Sr2CuWSe6 (I4/m)

This crystal was derived from Sr2CuWO6 (I4/m) by replacing O by Se.

We optimised the atoms and lattice with plane-wave r2SCAN in our DFT code, keeping the symmetry. We then ran PBEsol+SOC (VASP) on the result. For comparison we relaxed it with PBEsol (our DFT code).

Computing times, on virtual CPUs of a shared Intel Xeon server
Method | k-points | One run
r2SCAN (our DFT code) | 7×7×7 | 3.1 min on 2 CPUs
PBEsol (our DFT code) | 7×7×7 | 2.2 min on 2 CPUs
PBEsol+SOC (VASP) | 7×7×7 | not given
r2SCAN (our DFT code, second run) | 7×7×7 | 2.3 min on 2 CPUs
v2-sregTM (VASP) | 7×7×7 | not given
HSE06 (VASP) | 4×4×4 | not given
One run is the wall time to compute the 10-atom cell from scratch, at fixed geometry with those k-points, plus any analysis of its bands, orbitals and charges, which differs between methods.

A machine-learned potential finds that this structure, once disturbed, distorts and gains at least 40 meV per atom. r2SCAN tends to overstate a metal's moments. The spins were started parallel, and another order may lie lower. A review of the runs doubts the spin moment per atom from PBEsol+SOC (VASP) and v2-sregTM (VASP), as a missing or small moment may come from starting with too little spin, or none.

The crystal is tetragonal (I4/m). Its primitive cell in POSCAR format:
Sr2CuWSe6
1.0
-3.2121 3.2121 5.9509
3.2121 -3.2121 5.9509
3.2121 3.2121 -5.9509
Se Cu Sr W
6 1 2 1
Direct
0.2785 0.2785 0
0.7215 0.7215 0
0.352 0.1362 0.4883
0.648 0.8638 0.5117
0.1362 0.648 0.7842
0.8638 0.352 0.2158
0 0 0
0.75 0.25 0.5
0.25 0.75 0.5
0.5 0.5 0

Method | Formation energy (eV/atom) | Spin moment per atom (μB) | Volume per atom (Å³) | Bulk modulus (GPa)
r2SCAN | −0.947 | 0.12 | 24.56 | n/a
PBEsol | −0.802 | 0.07 | 23.58 | 59
PBEsol+SOC | n/a | 0.00 | n/a | n/a

It has no band gap in r2SCAN, and the states at the Fermi level are mainly W d and Se p. In Quantum ESPRESSO, PBEsol converged to another spin state. The hybrid HSE06 in our DFT code has no result, as its electronic state failed the program's own checks.

At 0 K, r2SCAN finds it unstable, with imaginary vibration at the zone centre (down to 167i cm⁻¹).